Relaxed structures: HfPtPd2

In HfPtPd2, every Pd atom was replaced by Zn or Ag. Each began in the structure of HfPtPd2, and the atoms and the lattice relaxed within its symmetry.

HfPtPd2 (I4/mmm), relaxed in optB86b-vdW (VASP):
{"group": "I4/mmm", "cell": {"a": 3.975, "c": 8.086}, "sites": [["Hf", "2a", 0, 0, 0], ["Pd", "4d", 0, 0.5, 0.25], ["Pt", "2b", 0, 0, 0.5]]}

HfPtPd2 (I4/mmm), relaxed in SOGGA (VASP):
{"group": "I4/mmm", "cell": {"a": 3.935, "c": 8.001}, "sites": [["Hf", "2a", 0, 0, 0], ["Pd", "4d", 0, 0.5, 0.25], ["Pt", "2b", 0, 0, 0.5]]}

HfPtPd2 (I4/mmm), relaxed in LAK (VASP):
{"group": "I4/mmm", "cell": {"a": 4.025, "c": 8.308}, "sites": [["Hf", "2a", 0, 0, 0], ["Pd", "4d", 0, 0.5, 0.25], ["Pt", "2b", 0, 0, 0.5]]}

HfPtPd2 (I4/mmm), relaxed in HISS (our DFT code):
{"group": "I4/mmm", "cell": {"a": 3.974, "c": 8.066}, "sites": [["Hf", "2a", 0, 0, 0], ["Pd", "4d", 0, 0.5, 0.25], ["Pt", "2b", 0, 0, 0.5]]}

HfPtPd2 (I4/mmm), relaxed in HSE06 (our DFT code):
{"group": "I4/mmm", "cell": {"a": 3.979, "c": 8.082}, "sites": [["Hf", "2a", 0, 0, 0], ["Pd", "4d", 0, 0.5, 0.25], ["Pt", "2b", 0, 0, 0.5]]}

HfPtPd2 (I4/mmm), relaxed in LDA (SIESTA):
{"group": "I4/mmm", "cell": {"a": 3.912, "c": 7.943}, "sites": [["Hf", "2a", 0, 0, 0], ["Pd", "4d", 0, 0.5, 0.25], ["Pt", "2b", 0, 0, 0.5]]}

HfPtZn2 (Fm-3m), unstable to distortion according to a learned potential, relaxed in PBEsol (our DFT code):
{"group": "Fm-3m", "cell": {"a": 6.228}, "sites": [["Hf", "4a", 0, 0, 0], ["Pt", "4b", 0, 0, 0.5], ["Zn", "8c", 0.25, 0.25, 0.25]]}

HfPtZn2 (Fm-3m), unstable to distortion according to a learned potential, relaxed in optB86b-vdW (VASP):
{"group": "Fm-3m", "cell": {"a": 6.271}, "sites": [["Hf", "4a", 0, 0, 0], ["Pt", "4b", 0, 0, 0.5], ["Zn", "8c", 0.25, 0.25, 0.25]]}

HfPtZn2 (Fm-3m), unstable to distortion according to a learned potential, relaxed in SOGGA (VASP):
{"group": "Fm-3m", "cell": {"a": 6.205}, "sites": [["Hf", "4a", 0, 0, 0], ["Pt", "4b", 0, 0, 0.5], ["Zn", "8c", 0.25, 0.25, 0.25]]}

HfPtZn2 (Fm-3m), unstable to distortion according to a learned potential, relaxed in LAK (VASP):
{"group": "Fm-3m", "cell": {"a": 6.335}, "sites": [["Hf", "4a", 0, 0, 0], ["Pt", "4b", 0, 0, 0.5], ["Zn", "8c", 0.25, 0.25, 0.25]]}

HfPtZn2 (started in Fm-3m), unstable to distortion according to a learned potential, relaxed in HISS (our DFT code):
{"group": "I4/mmm", "cell": {"a": 4.431, "c": 6.259}, "sites": [["Hf", "2a", 0, 0, 0], ["Pt", "2b", 0, 0, 0.5], ["Zn", "4d", 0, 0.5, 0.25]]}

HfPtZn2 (started in Fm-3m), unstable to distortion according to a learned potential, relaxed in HSE06 (our DFT code):
{"group": "I4/mmm", "cell": {"a": 4.448, "c": 6.281}, "sites": [["Hf", "2a", 0, 0, 0], ["Pt", "2b", 0, 0, 0.5], ["Zn", "4d", 0, 0.5, 0.25]]}

HfPtZn2 (started in Fm-3m), unstable to distortion according to a learned potential, relaxed in LDA (SIESTA):
{"group": "I4/mmm", "cell": {"a": 4.349, "c": 6.146}, "sites": [["Hf", "2a", 0, 0, 0], ["Pt", "2b", 0, 0, 0.5], ["Zn", "4d", 0, 0.5, 0.25]]}

HfPtAg2 (I4/mmm), relaxed in PBEsol (our DFT code):
{"group": "I4/mmm", "cell": {"a": 3.949, "c": 8.665}, "sites": [["Ag", "4d", 0, 0.5, 0.25], ["Hf", "2a", 0, 0, 0], ["Pt", "2b", 0, 0, 0.5]]}

HfPtAg2 (I4/mmm), relaxed in optB86b-vdW (VASP):
{"group": "I4/mmm", "cell": {"a": 3.965, "c": 8.749}, "sites": [["Ag", "4d", 0, 0.5, 0.25], ["Hf", "2a", 0, 0, 0], ["Pt", "2b", 0, 0, 0.5]]}

HfPtAg2 (I4/mmm), relaxed in SOGGA (VASP):
{"group": "I4/mmm", "cell": {"a": 3.932, "c": 8.607}, "sites": [["Ag", "4d", 0, 0.5, 0.25], ["Hf", "2a", 0, 0, 0], ["Pt", "2b", 0, 0, 0.5]]}

HfPtAg2 (I4/mmm), relaxed in LAK (VASP):
{"group": "I4/mmm", "cell": {"a": 3.993, "c": 9.205}, "sites": [["Ag", "4d", 0, 0.5, 0.25], ["Hf", "2a", 0, 0, 0], ["Pt", "2b", 0, 0, 0.5]]}

HfPtAg2 (I4/mmm), relaxed in HISS (our DFT code):
{"group": "I4/mmm", "cell": {"a": 3.959, "c": 8.852}, "sites": [["Ag", "4d", 0, 0.5, 0.25], ["Hf", "2a", 0, 0, 0], ["Pt", "2b", 0, 0, 0.5]]}

HfPtAg2 (I4/mmm), relaxed in HSE06 (our DFT code):
{"group": "I4/mmm", "cell": {"a": 3.969, "c": 8.84}, "sites": [["Ag", "4d", 0, 0.5, 0.25], ["Hf", "2a", 0, 0, 0], ["Pt", "2b", 0, 0, 0.5]]}

HfPtAg2 (I4/mmm), relaxed in LDA (SIESTA):
{"group": "I4/mmm", "cell": {"a": 3.911, "c": 8.583}, "sites": [["Ag", "4d", 0, 0.5, 0.25], ["Hf", "2a", 0, 0, 0], ["Pt", "2b", 0, 0, 0.5]]}

HfPtAg2 (I4/mmm), held on the lattice of HfPtPd2, relaxed in r2SCAN (our DFT code):
{"group": "I4/mmm", "cell": {"a": 3.973, "c": 8.108}, "sites": [["Ag", "4d", 0, 0.5, 0.25], ["Hf", "2a", 0, 0, 0], ["Pt", "2b", 0, 0, 0.5]]}

HfPtAg2 (I4/mmm), held on the lattice of HfPtPd2, relaxed in PBEsol (our DFT code):
{"group": "I4/mmm", "cell": {"a": 3.954, "c": 8.038}, "sites": [["Ag", "4d", 0, 0.5, 0.25], ["Hf", "2a", 0, 0, 0], ["Pt", "2b", 0, 0, 0.5]]}

HfPtAg2 (I4/mmm), held on the lattice of HfPtPd2, relaxed in optB86b-vdW (VASP):
{"group": "I4/mmm", "cell": {"a": 3.975, "c": 8.086}, "sites": [["Ag", "4d", 0, 0.5, 0.25], ["Hf", "2a", 0, 0, 0], ["Pt", "2b", 0, 0, 0.5]]}

HfPtAg2 (I4/mmm), held on the lattice of HfPtPd2, relaxed in SOGGA (VASP):
{"group": "I4/mmm", "cell": {"a": 3.935, "c": 8.001}, "sites": [["Ag", "4d", 0, 0.5, 0.25], ["Hf", "2a", 0, 0, 0], ["Pt", "2b", 0, 0, 0.5]]}

HfPtAg2 (I4/mmm), held on the lattice of HfPtPd2, relaxed in LAK (VASP):
{"group": "I4/mmm", "cell": {"a": 4.025, "c": 8.308}, "sites": [["Ag", "4d", 0, 0.5, 0.25], ["Hf", "2a", 0, 0, 0], ["Pt", "2b", 0, 0, 0.5]]}

HfPtAg2 (I4/mmm), held on the lattice of HfPtPd2, relaxed in HISS (our DFT code):
{"group": "I4/mmm", "cell": {"a": 3.974, "c": 8.066}, "sites": [["Ag", "4d", 0, 0.5, 0.25], ["Hf", "2a", 0, 0, 0], ["Pt", "2b", 0, 0, 0.5]]}

HfPtAg2 (I4/mmm), held on the lattice of HfPtPd2, relaxed in HSE06 (our DFT code):
{"group": "I4/mmm", "cell": {"a": 3.979, "c": 8.082}, "sites": [["Ag", "4d", 0, 0.5, 0.25], ["Hf", "2a", 0, 0, 0], ["Pt", "2b", 0, 0, 0.5]]}

HfPtAg2 (I4/mmm), held on the lattice of HfPtPd2, relaxed in LDA (SIESTA):
{"group": "I4/mmm", "cell": {"a": 3.912, "c": 7.943}, "sites": [["Ag", "4d", 0, 0.5, 0.25], ["Hf", "2a", 0, 0, 0], ["Pt", "2b", 0, 0, 0.5]]}
